Computed properties of InScAl2N4 (Pmm2)

This crystal was modelled from InGaAl2N4 (Pmm2; itself made from AlN by substitution) by replacing Ga by Sc.

How was it computed?
VASP relaxed the cell in PBE, with PBE PAW potentials (N, Al, Sc_sv, In_d), a 520 eV cutoff, Gaussian smearing of 0.02 eV. That geometry also served for SCAN (VASP). A copy was also relaxed with the machine-learned potential PET-OMAD-S.

Computing times, on virtual CPUs of a shared server
Method | k-points | One run
PBE (VASP) | 8×6×4 | 72 s on 1 CPU
SCAN (VASP) | 8×6×4 | 4.2 min on 1 CPU
PET-OMAD-S | n/a | under 1 s on 1 CPU
One run is the wall time to compute the 8-atom cell from scratch, at fixed geometry with those k-points, plus any analysis of its bands, orbitals and charges, which differs between methods.

A machine-learned potential finds that this structure, once disturbed, distorts and gains at least 83 meV per atom.

What does the calculation predict?
Property | Method and value
Band gap (eV) | PBE gives 1.20, SCAN gives 1.55
Formation energy (eV/atom) | PBE gives −0.941, PET-OMAD-S gives −1.071
Volume per atom (Å³) | PBE gives 12.13, PET-OMAD-S gives 11.82
Harmonic-mean electron mass (m_e) | PBE gives 0.207
Harmonic-mean hole mass (m_e) | PBE gives 0.36
Highest TO phonon at Γ (cm⁻¹) | PBE gives 692, PET-OMAD-S gives 703

In PBE the gap is direct; the valence edge is mainly N p; the conduction edge is mainly N s and In s.

What is known of its stability?
At 0 K, PBE finds it unstable, with imaginary vibration at the zone centre (down to 285i cm⁻¹).

Where are the atoms?
The crystal is orthorhombic (Pmm2). Its primitive cell in extended XYZ format, in Å:
8
Lattice="3.4604 0 0 0 4.5269 0 0 0 6.1964" pbc="T T T"
N 0 2.263 3.962
N 1.73 0 5.378
N 1.73 2.263 1.163
N 0 0 1.9
Al 1.73 0 1.076
Al 0 2.263 2.021
Sc 1.73 2.263 5.219
In 0 0 4.068

Sc has 5 N at 2.14 to 2.27 Å; Al has 5 N at 1.89 to 2.27 Å; In has 5 N at 2.17 to 2.27 Å.